Relaxed structures: Sb4Te3

The amount of Mn in Sb4Te3 was varied, by putting it in place of one Sb atom (site 4 of 4) in cells of 56 and 14 atoms. In each cell the atoms and the lattice relaxed.

Mn substituting for Sb (site 4 of 4) in Sb4Te3 (R-3m), 3.12% Mn, spin-polarized, relaxed in r2SCAN+rVV10 (our DFT code):
{"group": "R3m", "cell": {"a": 8.561, "c": 84.393}, "sites": [["Mn", "3a", 0, 0, 0.4613], ["Sb", "3a", 0, 0, 0.0327], ["Sb", "3a", 0, 0, 0.2507], ["Sb", "3a", 0, 0, 0.3197], ["Sb", "3a", 0, 0, 0.5371], ["Sb", "3a", 0, 0, 0.6811], ["Sb", "3a", 0, 0, 0.7499], ["Sb", "3a", 0, 0, 0.9683], ["Sb", "9b", 0.0001, 0.5, 0.0326], ["Sb", "9b", 0.0001, 0.5, 0.9683], ["Sb", "9b", 0.0003, 0.5002, 0.6812], ["Sb", "9b", 0.0005, 0.5002, 0.3197], ["Sb", "9b", 0.1667, 0.3334, 0.5836], ["Sb", "9b", 0.1672, 0.3344, 0.8699], ["Sb", "9b", 0.1681, 0.3361, 0.0833], ["Sb", "9b", 0.1681, 0.3363, 0.7965], ["Te", "3a", 0, 0, 0.1059], ["Te", "3a", 0, 0, 0.1832], ["Te", "3a", 0, 0, 0.3958], ["Te", "3a", 0, 0, 0.604], ["Te", "3a", 0, 0, 0.8163], ["Te", "3a", 0, 0, 0.8938], ["Te", "9b", 0.0007, 0.5004, 0.8939], ["Te", "9b", 0.001, 0.5005, 0.6041], ["Te", "9b", 0.0016, 0.5008, 0.1834], ["Te", "9b", 0.0019, 0.501, 0.3962], ["Te", "9b", 0.0131, 0.5066, 0.1064], ["Te", "9b", 0.1739, 0.3478, 0.1477]]}

Mn substituting for Sb (site 4 of 4) in Sb4Te3 (R-3m), 3.12% Mn, spin-polarized, relaxed in rVV10 (our DFT code):
{"group": "R3m", "cell": {"a": 8.76, "c": 84.607}, "sites": [["Mn", "3a", 0, 0, 0.5376], ["Sb", "3a", 0, 0, 0.0324], ["Sb", "3a", 0, 0, 0.2492], ["Sb", "3a", 0, 0, 0.3185], ["Sb", "3a", 0, 0, 0.4638], ["Sb", "3a", 0, 0, 0.6808], ["Sb", "3a", 0, 0, 0.7494], ["Sb", "3a", 0, 0, 0.9667], ["Sb", "9b", 0, 0.5, 0.7501], ["Sb", "9b", 0.0018, 0.5009, 0.4646], ["Sb", "9b", 0.0021, 0.501, 0.5358], ["Sb", "9b", 0.0024, 0.5012, 0.2497], ["Sb", "9b", 0.1667, 0.3334, 0.3002], ["Sb", "9b", 0.1667, 0.3335, 0.3658], ["Sb", "9b", 0.1669, 0.3339, 0.0142], ["Sb", "9b", 0.167, 0.334, 0.6518], ["Te", "3a", 0, 0, 0.1069], ["Te", "3a", 0, 0, 0.1824], ["Te", "3a", 0, 0, 0.3961], ["Te", "3a", 0, 0, 0.604], ["Te", "3a", 0, 0, 0.8183], ["Te", "3a", 0, 0, 0.8934], ["Te", "9b", 0.0194, 0.5097, 0.1846], ["Te", "9b", 0.167, 0.334, 0.4401], ["Te", "9b", 0.1673, 0.3346, 0.7293], ["Te", "9b", 0.1678, 0.3355, 0.1512], ["Te", "9b", 0.1683, 0.3366, 0.9368], ["Te", "9b", 0.1751, 0.3502, 0.2259]]}

Mn substituting for Sb (site 4 of 4) in Sb4Te3 (R-3m), 3.12% Mn, spin-polarized, relaxed in optPBE-vdW (VASP):
{"group": "R3m", "cell": {"a": 8.72, "c": 85.433}, "sites": [["Mn", "3a", 0, 0, 0.5383], ["Sb", "3a", 0, 0, 0.0322], ["Sb", "3a", 0, 0, 0.2494], ["Sb", "3a", 0, 0, 0.3186], ["Sb", "3a", 0, 0, 0.4633], ["Sb", "3a", 0, 0, 0.6806], ["Sb", "3a", 0, 0, 0.7495], ["Sb", "3a", 0, 0, 0.9669], ["Sb", "9b", 0.0013, 0.5007, 0.4639], ["Sb", "9b", 0.0024, 0.5012, 0.5365], ["Sb", "9b", 0.0025, 0.5013, 0.2498], ["Sb", "9b", 0.1667, 0.3333, 0.0833], ["Sb", "9b", 0.1667, 0.3334, 0.3003], ["Sb", "9b", 0.1667, 0.3335, 0.3655], ["Sb", "9b", 0.1669, 0.3337, 0.014], ["Sb", "9b", 0.167, 0.3339, 0.6519], ["Te", "3a", 0, 0, 0.1065], ["Te", "3a", 0, 0, 0.1832], ["Te", "3a", 0, 0, 0.3963], ["Te", "3a", 0, 0, 0.6039], ["Te", "3a", 0, 0, 0.8173], ["Te", "3a", 0, 0, 0.8938], ["Te", "9b", 0.0186, 0.5093, 0.1854], ["Te", "9b", 0.1669, 0.3338, 0.4398], ["Te", "9b", 0.1671, 0.3342, 0.7295], ["Te", "9b", 0.1675, 0.3349, 0.1504], ["Te", "9b", 0.1682, 0.3364, 0.9367], ["Te", "9b", 0.1747, 0.3494, 0.2264]]}

Mn substituting for Sb (site 4 of 4) in Sb4Te3 (R-3m), 12.5% Mn, spin-polarized, relaxed in r2SCAN+rVV10 (our DFT code):
14
Lattice="-2.1168 3.6664 0 2.1168 3.6664 0 0 2.4442 -27.772" pbc="T T T"
Sb 0 7.333 -26.479
Sb 0 2.444 -24.927
Te 0 4.888 -22.363
Sb 0 7.333 -20.614
Te 0 2.444 -18.638
Mn 0 4.888 -16.901
Te 0 7.333 -15.577
Te 0 2.444 -12.769
Sb 0 4.888 -11.068
Te 0 7.333 -8.984
Sb 0 2.444 -7.037
Te 0 4.888 -5.282
Sb 0 7.333 -2.659
Sb 0 2.444 -1.107

Mn substituting for Sb (site 4 of 4) in Sb4Te3 (R-3m), 12.5% Mn, spin-polarized, relaxed in rVV10 (our DFT code):
14
Lattice="-2.1605 3.7421 0 2.1605 3.7421 0 0 2.4948 -28.0724" pbc="T T T"
Sb 0 7.484 -26.747
Sb 0 2.495 -25.173
Te 0 4.99 -22.576
Sb 0 7.484 -20.823
Te 0 2.495 -18.722
Mn 0 4.99 -17.07
Te 0 7.484 -15.765
Te 0 2.495 -12.95
Sb 0 4.99 -11.221
Te 0 7.484 -9.1
Sb 0 2.495 -7.108
Te 0 4.99 -5.33
Sb 0 7.484 -2.748
Sb 0 2.495 -1.173

Mn substituting for Sb (site 4 of 4) in Sb4Te3 (R-3m), 12.5% Mn, spin-polarized, relaxed in optPBE-vdW (VASP):
14
Lattice="-2.1502 3.7243 0 2.1502 3.7243 0 0 2.4829 -28.3424" pbc="T T T"
Sb 0 7.449 -27.009
Sb 0 2.483 -25.427
Te 0 4.966 -22.774
Sb 0 7.449 -21.013
Te 0 2.483 -18.941
Mn 0 4.966 -17.261
Te 0 7.449 -15.954
Te 0 2.483 -13.016
Sb 0 4.966 -11.285
Te 0 7.449 -9.177
Sb 0 2.483 -7.189
Te 0 4.966 -5.413
Sb 0 7.449 -2.76
Sb 0 2.483 -1.177
